AgAuCuZn (Pmmm)

AgAuCuZn was modelled from RhAuCuZn (Pmmm) by replacing Rh by Ag.

Method
Structure relaxed by PBEsol in our DFT code. Relaxed separately: the machine-learned potential SevenNet-l3i5.

Computing times, on virtual CPUs of a shared AMD EPYC server
Method | k-points | One run
PBEsol (our DFT code) | 10×9×9 | 39 s on 1 CPU
r2SCAN (our DFT code) | 10×9×9 | 56 s on 1 CPU
rMS-RPBEl (VASP) | 10×9×9 | not given
HSE06 (our DFT code) | 8×7×7 | 53 s on 2 CPUs
SevenNet-l3i5 | n/a | under 1 s on 1 CPU
One run is the wall time to compute the 4-atom cell from scratch, at fixed geometry with those k-points, plus any analysis of its bands, orbitals and charges, which differs between methods.

A machine-learned potential finds that this structure, once disturbed, distorts and gains at least 6 meV per atom. The plasma energy is the unscreened one, from the bands' slopes on the Fermi surface, which was sampled on a fine grid of its own, and not on the k-mesh. It is not the plasmon's energy, which is shifted by transitions between bands. Among metals that have been measured, Drude fits to optical data mostly come within 10% of such values for simple and noble metals. They are up to about 40% lower for transition metals and their compounds, and lower still for strongly correlated ones. The mean over directions is a root mean square. Spin-orbit coupling can matter with Au: in tests on metals with 5d elements, it lowered the plasma energy by 5% typically and 17% at most. The product ρλ of resistivity and mean free path follows from the Fermi surface alone, which was sampled on a fine grid of its own, and not on the k-mesh. It assumes one mean free path λ for all electrons, and gives neither ρ nor λ by itself. The smaller it is, the less resistivity a thin film's or wire's surfaces add. As a guide to real films it is rough: among metals that have been measured, fits to resistivity against thickness match it for some, and are larger for most, at times tenfold. The mean over directions is a harmonic one. Spin-orbit coupling can matter with Au: in tests on W and Pt, it raised ρλ by 10 to 25%.

Structure
The crystal is orthorhombic (Pmmm). Its primitive cell in fractional coordinates:
a, b, c = 3.591, 4.047, 4.03 Å; α, β, γ = 90°, 90°, 90°
Cu 0.5 0 0.5
Zn 0.5 0.5 0
Ag 0 0 0
Au 0 0.5 0.5

Properties
Formation energy (eV/atom): PBEsol gives −0.096, SevenNet-l3i5 gives −0.087
Volume per atom (Å³): PBEsol gives 14.64, SevenNet-l3i5 gives 15.57
Drude plasma energy (mean over directions), in eV: PBEsol gives 8.36
Resistivity times mean free path, ρλ (mean over directions), in 10⁻¹⁶ Ω m²: PBEsol gives 8.06

It has no band gap in PBEsol. It has none in HSE06 either.

Stability
At 0 K, PBEsol finds no imaginary vibration at the zone centre, though SevenNet-l3i5 finds it unstable, with imaginary vibration in a supercell of 32 atoms (down to 41i cm⁻¹).